Relaxed structures: ThTi2O6

One point defect at a time was put into ThTi2O6: Th-on-Ti antisite; Th interstitial; H interstitial. The perfect cell has 36 atoms. Its lattice was held, and the atoms relaxed.

A neutral Th-on-Ti antisite in ThTi2O6 (C2/c), 36-atom cell, relaxed in r2SCAN:
36
Lattice="3.2051 -4.2968 4.71 3.2051 4.2968 4.71 -7.6179 -4.2968 4.7062" pbc="T T T"
Ti 1.723 -0.696 2.634
O -0.011 0.359 3.033
Th -1.673 -1.53 3.328
O -0.681 -3.485 4.337
O 1.699 -0.782 4.544
O 1.679 2.023 4.499
O -3.479 -2.243 4.767
Ti 0.466 0.657 4.972
Ti -4.792 -3.575 5.06
O -1.101 -0.393 5.415
O -6.402 -4.625 5.454
Th 2.579 -2.645 5.851
O 0.913 -4.589 6.185
Th -1.213 -3.617 6.473
O 0.61 -2 6.867
O 0.635 0.854 6.862
O -4.603 -3.609 7.004
O 3.565 2.128 7.024
O 3.572 -0.797 7.102
O -2.037 -5.441 7.427
Ti -0.415 -0.628 7.523
O -1.903 -1.913 7.585
O -2.003 0.505 7.89
Th -3.949 -1.611 8.382
O -0.196 -4.026 8.66
O 5.29 0.315 8.655
Ti 3.639 -0.752 8.973
Ti -1.687 -5.1 9.267
O -0.196 -0.663 9.396
O -2.913 -3.605 9.571
O 2.391 -2.02 9.59
O -2.879 -6.432 9.8
Th 0.438 -2.821 10.623
O -1.168 -4.633 11.128
Ti -2.883 -3.561 11.447
O -1.552 -2.092 11.651

A neutral Th-on-Ti antisite in ThTi2O6 (C2/c), 36-atom cell, relaxed in PBEsol:
36
Lattice="3.1809 -4.2596 4.7004 3.1809 4.2596 4.7004 -7.568 -4.2596 4.7019" pbc="T T T"
Ti 1.698 -0.688 2.647
O -0.029 0.362 3.047
Th -1.663 -1.501 3.34
O -0.673 -3.448 4.315
O 1.682 -0.786 4.55
O 1.679 2 4.486
O -3.455 -2.228 4.751
Ti 0.465 0.655 4.986
Ti -4.763 -3.55 5.075
O -1.114 -0.385 5.418
O -6.393 -4.572 5.467
Th 2.561 -2.645 5.84
O 0.929 -4.544 6.166
Th -1.185 -3.603 6.446
O 0.601 -1.985 6.843
O 0.616 0.863 6.865
O -4.581 -3.561 7.005
O 3.53 2.111 7.02
O 3.546 -0.799 7.072
O -2.028 -5.407 7.408
Ti -0.424 -0.626 7.521
O -1.889 -1.918 7.562
O -2.029 0.478 7.893
Th -3.911 -1.578 8.361
O -0.183 -3.991 8.628
O 5.265 0.314 8.624
Ti 3.62 -0.75 8.935
Ti -1.681 -5.056 9.236
O -0.2 -0.671 9.392
O -2.893 -3.554 9.544
O 2.368 -1.988 9.59
O -2.874 -6.369 9.779
Th 0.432 -2.809 10.603
O -1.154 -4.594 11.098
Ti -2.863 -3.525 11.413
O -1.54 -2.064 11.625

A neutral Th interstitial in ThTi2O6 (C2/c), 36-atom cell, relaxed in r2SCAN:
{"group": "C2", "cell": {"a": 11.394, "b": 8.594, "c": 10.399, "beta": 120.66}, "sites": [["O", "4c", 0.1143, 0.7139, 0.7307], ["O", "4c", 0.125, 0.9653, 0.9177], ["O", "4c", 0.1257, 0.031, 0.664], ["O", "4c", 0.1284, 0.2677, 0.9909], ["O", "4c", 0.1326, 0.0476, 0.1807], ["O", "4c", 0.1342, 0.7319, 0.2425], ["O", "4c", 0.136, 0.9596, 0.4283], ["O", "4c", 0.1411, 0.5827, 0.5005], ["O", "4c", 0.145, 0.2561, 0.507], ["O", "4c", 0.1454, 0.3987, 0.2529], ["O", "4c", 0.1462, 0.4018, 0.7548], ["O", "4c", 0.1569, 0.6248, 0.0102], ["Th", "2a", 0, 0.4643, 0], ["Th", "2a", 0, 0.8467, 0], ["Th", "2b", 0, 0.8069, 0.5], ["Th", "4c", 0.0039, 0.1857, 0.7337], ["Ti", "4c", 0.2243, 0.8886, 0.8342], ["Ti", "4c", 0.23, 0.5808, 0.3889], ["Ti", "4c", 0.2327, 0.4184, 0.6434], ["Ti", "4c", 0.2423, 0.5984, 0.8959]]}

A neutral Th interstitial in ThTi2O6 (C2/c), 36-atom cell, relaxed in PBEsol:
{"group": "C2", "cell": {"a": 11.351, "b": 8.519, "c": 10.376, "beta": 120.9}, "sites": [["O", "4c", 0.1149, 0.7133, 0.7315], ["O", "4c", 0.1232, 0.9647, 0.9155], ["O", "4c", 0.1251, 0.0316, 0.6627], ["O", "4c", 0.1292, 0.2682, 0.992], ["O", "4c", 0.1312, 0.048, 0.1784], ["O", "4c", 0.1326, 0.7314, 0.2411], ["O", "4c", 0.1348, 0.9598, 0.4265], ["O", "4c", 0.1415, 0.5849, 0.5022], ["O", "4c", 0.1444, 0.2569, 0.5063], ["O", "4c", 0.1448, 0.3972, 0.2534], ["O", "4c", 0.1472, 0.4011, 0.7572], ["O", "4c", 0.1602, 0.6243, 0.0139], ["Th", "2a", 0, 0.4647, 0], ["Th", "2a", 0, 0.8461, 0], ["Th", "2b", 0, 0.808, 0.5], ["Th", "4c", 0.0035, 0.1853, 0.7349], ["Ti", "4c", 0.2247, 0.8904, 0.8335], ["Ti", "4c", 0.2297, 0.5806, 0.3896], ["Ti", "4c", 0.2331, 0.4186, 0.6445], ["Ti", "4c", 0.2423, 0.5962, 0.8971]]}

A neutral H interstitial in ThTi2O6 (C2/c), 36-atom cell, spin-polarized, relaxed in r2SCAN:
37
Lattice="3.2051 -4.2968 4.71 3.2051 4.2968 4.71 -7.6179 -4.2968 4.7062" pbc="T T T"
O 0.297 -2.199 2.519
Ti 1.637 -0.687 2.63
O -0.026 0.361 3.073
Th -1.711 -1.627 3.492
O 1.715 -0.737 4.548
O -3.703 -2.173 4.563
O 1.682 2.108 4.577
O -0.971 -3.589 4.843
Ti -4.997 -3.417 5.004
Ti 0.528 0.739 4.965
O -6.527 -4.631 5.436
O -1.135 -0.355 5.438
Th 2.57 -2.64 5.903
O 0.872 -4.63 6.335
Ti -0.774 -3.614 6.884
O -4.813 -3.492 6.92
O 0.583 -2.049 6.861
O 0.585 0.806 6.893
O -1.926 -5.165 7.175
Ti -0.598 -0.709 7.246
O 3.467 -0.745 7.224
O -1.908 -2.181 7.316
O -2.199 0.327 7.849
Th -3.948 -1.613 8.269
O -0.142 -3.914 8.722
O 5.173 0.388 8.723
Ti -1.807 -4.872 9.101
Ti 3.505 -0.662 9.159
O -0.242 -0.624 9.304
H 0.614 -0.143 9.419
O 2.37 -2.088 9.537
O -3.04 -6.341 9.585
O -3.05 -3.494 9.589
Th 0.413 -2.704 10.686
O -1.308 -4.623 11.093
Ti -2.951 -3.597 11.511
O -1.607 -2.054 11.601

A neutral H interstitial in ThTi2O6 (C2/c), 36-atom cell, spin-polarized, relaxed in PBEsol:
37
Lattice="3.1809 -4.2596 4.7004 3.1809 4.2596 4.7004 -7.568 -4.2596 4.7019" pbc="T T T"
O 0.283 -2.187 2.523
Ti 1.61 -0.677 2.647
O -0.046 0.351 3.078
Th -1.712 -1.578 3.488
O -3.68 -2.148 4.574
O 1.701 -0.754 4.555
O 1.669 2.082 4.563
O -0.992 -3.568 4.833
Ti -4.95 -3.414 5.01
Ti 0.504 0.693 5.007
O -6.51 -4.583 5.441
O -1.171 -0.335 5.436
Th 2.561 -2.651 5.886
O 0.89 -4.573 6.3
Ti -0.756 -3.555 6.806
O 0.577 -2.044 6.832
O -4.792 -3.449 6.921
O 0.567 0.862 6.92
O -1.906 -5.094 7.182
O 3.444 -0.761 7.193
O -1.904 -2.184 7.303
Ti -0.589 -0.689 7.261
O -2.216 0.321 7.849
Th -3.928 -1.588 8.254
O -0.162 -3.877 8.686
O 5.164 0.372 8.68
Ti -1.805 -4.853 9.088
Ti 3.502 -0.699 9.114
O -0.222 -0.603 9.308
H 0.659 -0.111 9.411
O 2.333 -2.071 9.526
O -3.021 -6.277 9.565
O -3.033 -3.466 9.56
Th 0.403 -2.697 10.658
O -1.282 -4.579 11.048
Ti -2.934 -3.559 11.48
O -1.6 -2.029 11.565
